Relaxed structures: MoReS3Te

Sheets with different numbers of (001) layers were taken from layered MoReS3Te, stacked as in the bulk. Indices refer to the conventional cell of the ordered crystal (Pmn21). Each sheet stands free in vacuum, and its atoms and in-plane lattice relaxed.

MoReS3Te (Pmn21), relaxed in rVV10:
{"group": "Pmn2_1", "cell": {"a": 3.274, "b": 5.68, "c": 13.02}, "sites": [["Mo", "2a", 0, 0.1209, 0.2426], ["Re", "2a", 0, 0.4225, 0.7439], ["S", "2a", 0, 0.0756, 0.6329], ["S", "2a", 0, 0.4356, 0.3677], ["S", "2a", 0, 0.442, 0.1192], ["Te", "2a", 0, 0.0727, 0.8938]]}

MoReS3Te (Pmn21), relaxed in r2SCAN+D3(BJ)-ATM:
{"group": "Pmn2_1", "cell": {"a": 3.233, "b": 5.601, "c": 13.009}, "sites": [["Mo", "2a", 0, 0.1185, 0.2428], ["Re", "2a", 0, 0.423, 0.7442], ["S", "2a", 0, 0.0772, 0.6343], ["S", "2a", 0, 0.4346, 0.3656], ["S", "2a", 0, 0.4409, 0.122], ["Te", "2a", 0, 0.0746, 0.891]]}

A sheet of MoReS3Te (Pmn21), 1 layer, relaxed in r2SCAN+D3(BJ):
6
Lattice="5.5973 0 0 0 3.2085 0 0 0 16.5749" pbc="T T F"
Te 5.193 0 6.524
S 2.431 1.604 6.854
Re 3.234 0 8.453
Mo 0.681 1.604 8.47
S 5.171 0 9.887
S 2.473 1.604 10.044

A sheet of MoReS3Te (Pmn21), 1 layer, relaxed in rVV10:
6
Lattice="5.6667 0 0 0 3.2532 0 0 0 16.5749" pbc="T T F"
Te 5.263 0 6.483
S 2.458 1.627 6.828
Re 3.272 0 8.46
Mo 0.689 1.627 8.473
S 5.237 0 9.91
S 2.501 1.627 10.077

A sheet of MoReS3Te (Pmn21), 1 layer, relaxed in r2SCAN+D3(BJ)-ATM:
6
Lattice="5.6 0 0 0 3.2132 0 0 0 16.5749" pbc="T T F"
Te 5.195 0 6.528
S 2.433 1.607 6.855
Re 3.235 0 8.452
Mo 0.681 1.607 8.47
S 5.173 0 9.884
S 2.475 1.607 10.042

A sheet of MoReS3Te (Pmn21), 2 layers, relaxed in r2SCAN+D3(BJ):
12
Lattice="5.5959 0 0 0 3.2535 0 0 0 23.0842" pbc="T T F"
Te 5.176 0 6.636
S 2.448 1.627 6.9
Re 3.194 0 8.509
Mo 0.716 1.627 8.524
S 5.167 0 9.908
S 2.488 1.627 10.134
Te 0.394 1.627 12.945
S 3.158 0 13.388
Mo 4.993 0 14.909
Re 2.297 1.627 14.896
S 3.138 0 16.418
S 0.408 1.627 16.353

A sheet of MoReS3Te (Pmn21), 2 layers, relaxed in rVV10:
12
Lattice="5.6759 0 0 0 3.2885 0 0 0 23.0842" pbc="T T F"
Te 5.26 0 6.561
S 2.487 1.644 6.83
Re 3.24 0 8.474
Mo 0.742 1.644 8.487
S 5.25 0 9.89
S 2.526 1.644 10.136
Te 0.391 1.644 12.948
S 3.2 0 13.383
Re 2.337 1.644 14.939
Mo 5.039 0 14.957
S 0.409 1.644 16.413
S 3.172 0 16.502

A sheet of MoReS3Te (Pmn21), 2 layers, relaxed in r2SCAN+D3(BJ)-ATM:
12
Lattice="5.5982 0 0 0 3.2602 0 0 0 23.0842" pbc="T T F"
Te 5.18 0 6.611
S 2.45 1.63 6.881
Re 3.199 0 8.485
Mo 0.712 1.63 8.499
S 5.171 0 9.885
S 2.488 1.63 10.104
Te 0.394 1.63 12.968
S 3.157 0 13.416
Mo 4.997 0 14.933
Re 2.295 1.63 14.921
S 3.139 0 16.44
S 0.406 1.63 16.377

A sheet of MoReS3Te (Pmn21), 4 layers, relaxed in r2SCAN+D3(BJ):
24
Lattice="5.5978 0 0 0 3.2306 0 0 0 36.1027" pbc="T T F"
Te 5.185 0 6.688
S 2.448 1.615 6.961
Re 3.209 0 8.572
Mo 0.715 1.615 8.589
S 5.172 0 9.981
S 2.491 1.615 10.192
Te 0.418 1.615 13.075
S 3.172 0 13.42
Mo 4.947 0 15.009
Re 2.364 1.615 14.988
S 0.435 1.615 16.423
S 3.135 0 16.57
Te 5.165 0 19.538
S 2.426 1.615 19.84
Re 3.204 0 21.433
Mo 0.672 1.615 21.45
S 5.154 0 22.851
S 2.461 1.615 23.039
Te 0.398 1.615 25.911
S 3.164 0 26.306
Mo 4.964 0 27.87
Re 2.325 1.615 27.851
S 0.417 1.615 29.303
S 3.134 0 29.402

A sheet of MoReS3Te (Pmn21), 4 layers, relaxed in rVV10:
24
Lattice="5.6754 0 0 0 3.2794 0 0 0 36.1027" pbc="T T F"
Te 5.26 0 6.538
S 2.478 1.64 6.819
Re 3.247 0 8.462
Mo 0.729 1.64 8.477
S 5.246 0 9.886
S 2.523 1.64 10.114
Te 0.403 1.64 12.995
S 3.199 0 13.355
Mo 4.996 0 14.972
Re 2.381 1.64 14.953
S 0.421 1.64 16.406
S 3.163 0 16.567
Te 5.257 0 19.535
S 2.476 1.64 19.852
Re 3.264 0 21.475
Mo 0.7 1.64 21.489
S 5.247 0 22.911
S 2.51 1.64 23.113
Te 0.4 1.64 25.982
S 3.21 0 26.403
Mo 5.038 0 27.992
Re 2.355 1.64 27.974
S 0.421 1.64 29.445
S 3.181 0 29.546

A sheet of MoReS3Te (Pmn21), 4 layers, relaxed in r2SCAN+D3(BJ)-ATM:
24
Lattice="5.606 0 0 0 3.2417 0 0 0 36.1027" pbc="T T F"
Te 5.195 0 6.613
S 2.454 1.621 6.89
Re 3.217 0 8.495
Mo 0.716 1.621 8.512
S 5.183 0 9.902
S 2.497 1.621 10.11
Te 0.415 1.621 13.043
S 3.172 0 13.4
Mo 4.956 0 14.978
Re 2.36 1.621 14.958
S 0.431 1.621 16.393
S 3.138 0 16.533
Te 5.176 0 19.567
S 2.434 1.621 19.875
Re 3.213 0 21.462
Mo 0.674 1.621 21.478
S 5.166 0 22.879
S 2.468 1.621 23.063
Te 0.396 1.621 25.988
S 3.164 0 26.396
Mo 4.976 0 27.946
Re 2.32 1.621 27.93
S 0.414 1.621 29.38
S 3.138 0 29.47
